Relaxed structures: SrBi2O4

A uniaxial stress strained SrBi2O4 along [11-20]. Positive strain is tensile. Indices refer to the conventional cell of the ordered crystal (R-3m). The atoms and the rest of the lattice relaxed, so that the only stress is the imposed one.

SrBi2O4 (R-3m), relaxed in rVV10 (our DFT code):
{"group": "R-3m", "cell": {"a": 4.027, "c": 29.554}, "sites": [["Bi", "6c", 0, 0, 0.2259], ["O", "6c", 0, 0, 0.1096], ["O", "6c", 0, 0, 0.2955], ["Sr", "3a", 0, 0, 0]]}

SrBi2O4 (R-3m), relaxed in HSE06+D3(BJ) (our DFT code):
{"group": "R-3m", "cell": {"a": 3.937, "c": 29.184}, "sites": [["Bi", "6c", 0, 0, 0.2269], ["O", "6c", 0, 0, 0.105], ["O", "6c", 0, 0, 0.2952], ["Sr", "3a", 0, 0, 0]]}

SrBi2O4 (R-3m), relaxed in PBEsol+D3(BJ) (SIESTA):
{"group": "R-3m", "cell": {"a": 4.005, "c": 28.327}, "sites": [["Bi", "6c", 0, 0, 0.2235], ["O", "6c", 0, 0, 0.1126], ["O", "6c", 0, 0, 0.2963], ["Sr", "3a", 0, 0, 0]]}

SrBi2O4 (R-3m), +1.5% uniaxial strain along [11-20], relaxed in rVV10 (our DFT code):
{"group": "C2/m", "cell": {"a": 6.895, "b": 4.088, "c": 10.088, "beta": 102.79}, "sites": [["Bi", "4i", 0.2302, 0, 0.6776], ["O", "4i", 0.1076, 0, 0.3285], ["O", "4i", 0.2012, 0.5, 0.1133], ["Sr", "2a", 0, 0, 0]]}

SrBi2O4 (R-3m), +1.5% uniaxial strain along [11-20], relaxed in PBEsol+D3(BJ) (SIESTA):
{"group": "C2/m", "cell": {"a": 6.851, "b": 4.065, "c": 9.677, "beta": 103.11}, "sites": [["Bi", "4i", 0.2293, 0, 0.6703], ["O", "4i", 0.1092, 0, 0.3369], ["O", "4i", 0.1998, 0.5, 0.1109], ["Sr", "2a", 0, 0, 0]]}

SrBi2O4 (R-3m), +3% uniaxial strain along [11-20], relaxed in rVV10 (our DFT code):
{"group": "C2/m", "cell": {"a": 6.813, "b": 4.148, "c": 10.052, "beta": 102.29}, "sites": [["Bi", "4i", 0.2346, 0, 0.6774], ["O", "4i", 0.1056, 0, 0.3284], ["O", "4i", 0.1976, 0.5, 0.1132], ["Sr", "2a", 0, 0, 0]]}

SrBi2O4 (R-3m), +3% uniaxial strain along [11-20], relaxed in PBEsol+D3(BJ) (SIESTA):
{"group": "C2/m", "cell": {"a": 6.762, "b": 4.125, "c": 9.637, "beta": 102.49}, "sites": [["Bi", "4i", 0.2347, 0, 0.67], ["O", "4i", 0.107, 0, 0.3374], ["O", "4i", 0.1958, 0.5, 0.1109], ["Sr", "2a", 0, 0, 0]]}

SrBi2O4 (R-3m), +4.5% uniaxial strain along [11-20], relaxed in rVV10 (our DFT code):
{"group": "C2/m", "cell": {"a": 6.72, "b": 4.209, "c": 9.984, "beta": 101.22}, "sites": [["Bi", "4i", 0.2445, 0, 0.6769], ["O", "4i", 0.0982, 0, 0.3281], ["O", "4i", 0.1921, 0.5, 0.1132], ["Sr", "2a", 0, 0, 0]]}

SrBi2O4 (R-3m), +4.5% uniaxial strain along [11-20], relaxed in r2SCAN+D3(BJ) (our DFT code) (doubtful: this method may have relaxed the cell to another structure than the given one):
{"group": "C2/m", "cell": {"a": 6.558, "b": 4.145, "c": 9.628, "beta": 93.52}, "sites": [["Bi", "4i", 0.1926, 0.5, 0.3234], ["O", "4i", 0.0332, 0, 0.3136], ["O", "4i", 0.1672, 0.5, 0.1152], ["Sr", "2a", 0, 0, 0]]}

SrBi2O4 (R-3m), +4.5% uniaxial strain along [11-20], relaxed in PBEsol+D3(BJ) (SIESTA):
{"group": "C2/m", "cell": {"a": 6.668, "b": 4.185, "c": 9.593, "beta": 101.83}, "sites": [["Bi", "4i", 0.2408, 0, 0.6696], ["O", "4i", 0.104, 0, 0.337], ["O", "4i", 0.1914, 0.5, 0.1109], ["Sr", "2a", 0, 0, 0]]}

SrBi2O4 (R-3m), +4.5% uniaxial strain along [11-20], other dimensions held, relaxed in rVV10 (our DFT code):
{"group": "C2/m", "cell": {"a": 6.976, "b": 4.209, "c": 10.122, "beta": 103.28}, "sites": [["Bi", "4i", 0.2293, 0, 0.6816], ["O", "4i", 0.1085, 0, 0.323], ["O", "4i", 0.2, 0.5, 0.11], ["Sr", "2a", 0, 0, 0]]}

SrBi2O4 (R-3m), +4.5% uniaxial strain along [11-20], other dimensions held, relaxed in r2SCAN+D3(BJ) (our DFT code):
{"group": "C2/m", "cell": {"a": 6.87, "b": 4.145, "c": 10.103, "beta": 103.1}, "sites": [["Bi", "4i", 0.2304, 0, 0.6875], ["O", "4i", 0.1036, 0, 0.3081], ["O", "4i", 0.1992, 0.5, 0.1089], ["Sr", "2a", 0, 0, 0]]}

SrBi2O4 (R-3m), +4.5% uniaxial strain along [11-20], other dimensions held, relaxed in HSE06+D3(BJ) (our DFT code):
{"group": "C2/m", "cell": {"a": 6.82, "b": 4.115, "c": 9.99, "beta": 103.15}, "sites": [["Bi", "4i", 0.2297, 0, 0.6847], ["O", "4i", 0.1045, 0, 0.3119], ["O", "4i", 0.1998, 0.5, 0.1107], ["Sr", "2a", 0, 0, 0]]}

SrBi2O4 (R-3m), +4.5% uniaxial strain along [11-20], other dimensions held, relaxed in PBEsol+D3(BJ) (SIESTA):
{"group": "C2/m", "cell": {"a": 6.936, "b": 4.185, "c": 9.722, "beta": 103.76}, "sites": [["Bi", "4i", 0.2272, 0, 0.6732], ["O", "4i", 0.1122, 0, 0.3333], ["O", "4i", 0.1992, 0.5, 0.1084], ["Sr", "2a", 0, 0, 0]]}
